Trigonal Ag2Ga2STe3 from first principles

This crystal was modelled from In2Ga2STe3 (P3m1; itself made from GaTe by substitution) by replacing In by Ag.

How was it computed?
The geometry is from rVV10 (420 eV cutoff) under symmetry constraints. Values from the hybrid HSE06+D3(BJ) and r2SCAN+D3(BJ) follow a separate relaxation.

Computing times, on virtual CPUs of a shared AMD EPYC server
Method | k-points | One run
rVV10 | 11×11×2 | 56 s on 1 CPU
r2SCAN+D3(BJ) | 11×11×2 | 40 s on 1 CPU
HSEsol | 6×6×1 | 51 s on 2 CPUs
HSE06+D3(BJ) | 10×10×2 | 74 s on 6 CPUs
One run is the wall time to compute the 8-atom cell from scratch, at fixed geometry with those k-points, plus any analysis of its bands, orbitals and charges, which differs between methods.

An atom moved by 1.1 Å as the cell relaxed, so its bonds may not be those that it was built with. A machine-learned potential finds that this structure, once disturbed, distorts and gains at least 40 meV per atom. The formation energy's elemental references include the S8 molecule. HSE06+D3(BJ): In tests on layered crystals, this functional made a layer's own lattice about 1% too small, and put the layers about 3% too close. HSE06+D3(BJ) tends to make a metal's bands too wide and its moments too large, so a GGA is often nearer to measurement. The density of states is a broadened average over interpolated bands, and can be 20% or more from the value at the Fermi level itself. The geometry comes from the rVV10 functional, which tends to make lattice constants too large, by up to about 3%.

What does the calculation predict?
Property | rVV10 | HSE06+D3(BJ) | r2SCAN+D3(BJ)
Formation energy (eV/atom) | −0.056 | −0.035 | −0.086
Volume per atom (Å³) | 28.50 | 25.25 | 27.02
Density of states at E_F (states/eV per atom) | 0.74 | 0.54 | 0.66
Highest phonon at Γ (cm⁻¹) | 260 | n/a | 287

It has no band gap in rVV10, and the states at the Fermi level are mainly Te p and S p. It has none in HSE06+D3(BJ) either.

What is known of its stability?
At 0 K, rVV10 finds it unstable, with imaginary vibration at the zone centre (down to 44i cm⁻¹).

Where are the atoms?
The crystal is trigonal (P3m1). Its primitive cell in extended XYZ format, in Å:
8
Lattice="2.0557 3.5605 0 -4.1114 0 0 0 0 15.5764" pbc="T T T"
S -2.056 1.187 10.249
Ga -2.056 1.187 2.789
Ga -2.056 1.187 5.275
Ag 0 2.374 9.535
Ag 0 2.374 12.428
Te -2.056 1.187 13.956
Te 0 2.374 6.587
Te 0 2.374 1.487